Relaxed structures: La3Y2

The outermost plane of Y on both faces of a (10-11) film of La3Y2 was replaced by Dy, Er or Lu. The film has 15 atoms in its cell. They relaxed, at the in-plane lattice that an earlier step gave it.

A (10-11) film of La3Y2, about 9 Å thick ({733} on the underlying cubic axes), relaxed in PBEsol (VASP):
15
Lattice="3.6021 0 0 -1.8011 14.6561 0 0 0 21.7085" pbc="T T F"
Y 1.801 11.673 6.724
La 0 5.676 7.43
La 0 14.444 7.74
La 1.801 8.493 8.277
Y 0 2.639 9.129
Y 0 11.402 9.564
La 1.801 5.39 10.452
La 1.801 14.213 10.854
La 0 8.38 11.257
Y 1.801 2.369 12.144
Y 1.801 11.131 12.58
La 0 5.278 13.432
La 0 13.982 13.969
La 1.801 8.095 14.279
Y 0 2.098 14.985

A (10-11) film of La3Y2, about 9 Å thick ({733} on the underlying cubic axes), relaxed in r2SCAN (our DFT code):
15
Lattice="3.6021 0 0 -1.8011 14.6561 0 0 0 21.7085" pbc="T T F"
Y 1.801 11.607 6.495
La 0 5.541 7.389
La 0 14.45 7.519
La 1.801 8.35 8.012
Y 0 2.572 9.137
Y 0 11.372 9.422
La 1.801 5.361 10.561
La 1.801 14.213 10.854
La 0 8.409 11.148
Y 1.801 2.398 12.286
Y 1.801 11.199 12.571
La 0 5.421 13.697
La 0 13.977 14.189
La 1.801 8.229 14.32
Y 0 2.164 15.213

A (10-11) film of La3Y2, about 9 Å thick ({733} on the underlying cubic axes), with Lu for the outermost Y, relaxed in PBEsol (VASP):
15
Lattice="3.6021 0 0 -1.8011 14.6561 0 0 0 21.259" pbc="T T F"
Lu 1.801 11.681 6.567
La 0 5.686 7.225
La 0 14.431 7.512
La 1.801 8.498 8.049
Y 0 2.642 8.906
Y 0 11.415 9.34
La 1.801 5.382 10.246
La 1.801 14.213 10.63
La 0 8.389 11.013
Y 1.801 2.356 11.919
Y 1.801 11.128 12.353
La 0 5.272 13.21
La 0 13.995 13.747
La 1.801 8.084 14.035
Lu 0 2.09 14.692

A (10-11) film of La3Y2, about 9 Å thick ({733} on the underlying cubic axes), with Lu for the outermost Y, relaxed in r2SCAN (our DFT code):
15
Lattice="3.6021 0 0 -1.8011 14.6561 0 0 0 21.259" pbc="T T F"
Lu 1.801 11.646 6.357
La 0 5.555 7.183
La 0 14.448 7.288
La 1.801 8.362 7.771
Y 0 2.581 8.92
Y 0 11.383 9.191
La 1.801 5.363 10.357
La 1.801 14.213 10.63
La 0 8.408 10.902
Y 1.801 2.387 12.068
Y 1.801 11.19 12.339
La 0 5.408 13.488
La 0 13.978 13.971
La 1.801 8.215 14.076
Lu 0 2.124 14.902
